Relaxed structures: CrCo5

Films of CrCo5 with (010) faces were cut to different thicknesses. Each has the bulk's composition, and bare surfaces. Indices refer to the conventional cell of the ordered crystal (Cm). On the hexagonal axes of the simpler crystal in which Cr and Co aren't told apart, (010) is of the type {11-20}. The in-plane lattice was held at the bulk's, and all atoms relaxed.

CrCo5 (Cm), spin-polarized, relaxed in r2SCAN (doubtful):
{"group": "Cm", "cell": {"a": 9.076, "b": 2.52, "c": 5.902, "beta": 104.61}, "sites": [["Co", "2a", 0.0539, 0, 0.6078], ["Co", "2a", 0.1672, 0.5, 0.3377], ["Co", "2a", 0.2231, 0.5, 0.9408], ["Co", "2a", 0.3309, 0, 0.6639], ["Co", "2a", 0.3858, 0, 0.28], ["Cr", "2a", 0.0013, 0, 0.002]]}

The (010) surface of CrCo5 (Cm), 3.7 Å film, spin-polarized, relaxed in PBEsol (doubtful):
18
Lattice="5.7784 -0.0002 0 -2.2152 8.6776 0 0 0 15.4615" pbc="T T F"
Co 1.593 1.484 6.548
Co 3.892 0.927 6.559
Co 1.246 3.834 6.587
Co -1.441 6.743 6.568
Co 2.03 7.275 6.551
Cr -1.062 4.378 6.742
Cr 0.021 0.017 7.731
Co -0.286 2.316 7.731
Co 3.12 2.867 7.731
Co 2.745 5.332 7.731
Co 0.479 5.866 7.731
Co 0.125 8.194 7.731
Cr -1.062 4.378 8.72
Co 3.892 0.927 8.902
Co 1.593 1.484 8.913
Co 1.246 3.834 8.875
Co -1.441 6.743 8.893
Co 2.03 7.275 8.911

The (010) surface of CrCo5 (Cm), 4.9 Å film, spin-polarized, relaxed in PBEsol:
24
Lattice="5.7784 -0.0002 0 -2.2152 8.6776 0 0 0 16.6922" pbc="T T F"
Co 3.905 0.922 6.598
Co 1.589 1.471 6.577
Co 1.223 3.824 6.636
Co -1.439 6.764 6.594
Co 2.054 7.3 6.56
Cr -1.085 4.361 6.759
Co -0.296 2.344 7.689
Co 3.101 2.87 7.693
Co 2.777 5.322 7.65
Co 0.478 5.847 7.657
Co 0.143 8.205 7.692
Cr 0.031 0.02 7.803
Cr -1.077 4.359 8.89
Co 3.884 0.984 9.042
Co 1.585 1.508 9.035
Co 1.251 3.866 9.001
Co -1.403 6.682 9.003
Co 1.993 7.209 8.999
Cr 0.022 0.023 9.933
Co -0.332 2.425 10.098
Co 3.162 2.961 10.133
Co 2.797 5.261 10.094
Co 0.482 5.81 10.116
Co 0.116 8.163 10.056

The (010) surface of CrCo5 (Cm), 6.2 Å film, spin-polarized, relaxed in PBEsol (doubtful):
30
Lattice="5.7784 -0.0002 0 -2.2152 8.6776 0 0 0 17.9229" pbc="T T F"
Co 2.027 7.262 6.548
Co 3.911 0.946 6.568
Co 1.568 1.462 6.557
Co 1.266 3.839 6.596
Co -1.419 6.781 6.561
Cr 4.659 4.335 6.668
Cr 0.01 0.013 7.729
Co -0.286 2.381 7.697
Co 3.112 2.885 7.703
Co 2.8 5.326 7.677
Co 0.45 5.812 7.676
Co 0.147 8.2 7.703
Co 3.937 0.968 8.961
Co 1.557 1.45 8.961
Co 1.27 3.898 8.961
Cr -1.088 4.357 8.961
Co -1.396 6.747 8.961
Co 1.989 7.221 8.961
Cr 0.01 0.013 10.194
Co -0.286 2.381 10.226
Co 3.112 2.885 10.22
Co 2.8 5.326 10.246
Co 0.45 5.812 10.247
Co 0.147 8.2 10.22
Co 1.266 3.839 11.327
Cr 4.659 4.335 11.254
Co 3.911 0.946 11.355
Co 1.568 1.462 11.366
Co -1.419 6.781 11.362
Co 2.027 7.262 11.375

The (010) surface of CrCo5 (Cm), 6.2 Å film, spin-polarized, relaxed in r2SCAN (doubtful):
30
Lattice="5.9029 -0.0099 0 -2.2774 8.7856 0 0 0 17.9229" pbc="T T F"
Cr 4.574 4.192 6.109
Co 1.953 7.298 6.397
Co 4.022 1.044 6.493
Co 1.595 1.476 6.486
Co -1.363 6.824 6.486
Co 1.326 3.983 6.619
Co -0.19 2.445 7.596
Co 2.93 5.526 7.629
Co 0.42 5.899 7.644
Co 3.078 2.866 7.656
Co 0.258 8.396 7.67
Cr 3.57 8.64 7.663
Co 4.121 1.173 8.961
Co 1.552 1.483 8.961
Co 1.37 3.984 8.961
Cr 4.685 4.245 8.961
Co -1.376 6.763 8.961
Co 1.93 7.247 8.961
Co -0.19 2.445 10.327
Co 3.078 2.866 10.267
Co 2.93 5.526 10.294
Co 0.42 5.899 10.279
Co 0.258 8.396 10.253
Cr 3.57 8.64 10.26
Co 1.326 3.983 11.304
Co 4.022 1.044 11.43
Co 1.595 1.476 11.437
Co -1.363 6.824 11.437
Co 1.953 7.298 11.526
Cr 4.574 4.192 11.813

The (010) surface of CrCo5 (Cm), 7.4 Å film, spin-polarized, relaxed in PBEsol (doubtful):
36
Lattice="5.7784 -0.0002 0 -2.2152 8.6776 0 0 0 19.1536" pbc="T T F"
Cr 4.62 4.278 6.439
Co 2.02 7.275 6.543
Co 3.922 0.984 6.58
Co 1.576 1.468 6.564
Co 1.273 3.848 6.604
Co -1.417 6.756 6.581
Cr -0.002 0.023 7.737
Co -0.282 2.401 7.714
Co 3.123 2.897 7.743
Co 2.81 5.318 7.68
Co 0.449 5.791 7.683
Co 0.152 8.206 7.688
Co 1.995 7.219 8.943
Co 3.936 0.967 8.984
Co 1.559 1.458 8.965
Co 1.258 3.882 8.975
Cr -1.107 4.352 8.959
Co -1.386 6.751 8.962
Cr 0.001 0.013 10.195
Co -0.278 2.412 10.192
Co 3.103 2.88 10.21
Co 2.829 5.306 10.17
Co 0.451 5.797 10.189
Co 0.151 8.221 10.179
Cr -1.11 4.362 11.416
Co -1.39 6.74 11.439
Co 2.015 7.236 11.411
Co 3.917 0.979 11.473
Co 1.557 1.452 11.471
Co 1.26 3.868 11.465
Co 0.165 8.186 12.55
Co -0.309 2.417 12.572
Co 3.127 2.936 12.61
Co 2.814 5.323 12.574
Co 0.469 5.807 12.59
Cr 3.512 8.617 12.714

The (010) surface of CrCo5 (Cm), 7.4 Å film, spin-polarized, relaxed in r2SCAN (doubtful):
36
Lattice="5.9029 -0.0099 0 -2.2774 8.7856 0 0 0 19.1536" pbc="T T F"
Cr 4.604 4.225 6.117
Co 1.632 1.492 6.5
Co 2.021 7.329 6.467
Co 4.026 1.04 6.562
Co 1.312 3.932 6.608
Co -1.443 6.792 6.592
Co -0.226 2.431 7.573
Co 0.453 5.889 7.621
Co 0.227 8.338 7.615
Co 3.099 2.908 7.671
Co 2.859 5.483 7.661
Cr -2.257 8.734 7.792
Cr 4.745 4.359 8.821
Co 3.977 1.022 8.955
Co 1.627 1.48 8.954
Co 1.285 3.957 8.99
Co -1.382 6.792 9.02
Co 1.969 7.295 8.961
Co -0.243 2.399 10.133
Co 3.108 2.902 10.192
Co 2.839 5.414 10.199
Co 0.488 5.873 10.199
Co 0.147 8.35 10.164
Cr 3.606 8.752 10.332
Cr -1.119 4.341 11.361
Co 3.998 1.09 11.492
Co 1.591 1.496 11.533
Co 1.366 3.945 11.539
Co 1.96 7.301 11.483
Co -1.365 6.824 11.581
Co 0.173 8.325 12.546
Co -0.304 2.399 12.562
Co 2.888 5.433 12.591
Co 3.16 2.936 12.687
Co 0.494 5.885 12.653
Cr 3.465 8.618 13.037
